Monoclinic Si2Se3S from first principles

Si2Se3S was modelled from SiS2 (I-42d) by replacing 75% of the S by Se in an ordered pattern.

Structure relaxed by PBE in the program VASP. Also run on that structure: GLLB-SC (GPAW). Relaxed separately: the machine-learned potential SevenNet-l3i5+D3(BJ).

Computing times, on virtual CPUs of a shared server
Method | k-points | One run
PBE (VASP) | 6×6×6 | not given
GLLB-SC (GPAW) | 6×6×6 | 2.6 min on 2 CPUs
SevenNet-l3i5+D3(BJ) | n/a | under 1 s on 1 CPU
One run is the wall time to compute the 6-atom cell from scratch, at fixed geometry with those k-points, plus any analysis of its bands, orbitals and charges, which differs between methods.

The formation energy's elemental references include the S8 molecule. In PBE, the conduction edge lies off the points of symmetry and was only roughly located, which at times puts the electron mass 10% or more off. In PBE, the valence edge lies off the points of symmetry and was only roughly located, which at times puts the hole mass 10% or more off.

Property | Method and value
Band gap (eV) | PBE gives 2.46, GLLB-SC gives 4.25
Formation energy (eV/atom) | PBE gives −0.470, SevenNet-l3i5+D3(BJ) gives −0.499
Volume per atom (Å³) | PBE gives 26.39, SevenNet-l3i5+D3(BJ) gives 24.07
Bulk modulus (GPa) | PBE gives 21, SevenNet-l3i5+D3(BJ) gives 26
Harmonic-mean electron mass (m_e) | PBE gives 0.573, GLLB-SC gives 0.583
Harmonic-mean hole mass (m_e) | PBE gives 1.06, GLLB-SC gives 1.18

In PBE the valence edge is mainly Se p; the conduction edge is mainly Se p and Si s.

At 0 K, PBE finds no imaginary vibration at the zone centre. Its PBE energy of mixing from SiS2 and SiSe2 in the I-42d structure is +5 meV/atom.

The crystal is monoclinic (C2). Its primitive cell in JSON:
{"lattice_angstrom": [[-2.8702, 2.9809, 4.5072], [2.9771, -2.9809, 4.578], [2.8702, 2.9809, -4.5072]], "species": ["Si", "Si", "S", "Se", "Se", "Se"], "fractional": [[0.7557, 0.2462, 0.4978], [0.0015, 0.0038, 0.0094], [0.082, 0.125, 0.457], [0.8784, 0.3531, 0.9803], [0.3773, 0.8969, 0.0253], [0.6552, 0.625, 0.5302]]}

Si has 1 S at 2.16 and 3 Se at 2.31 Å.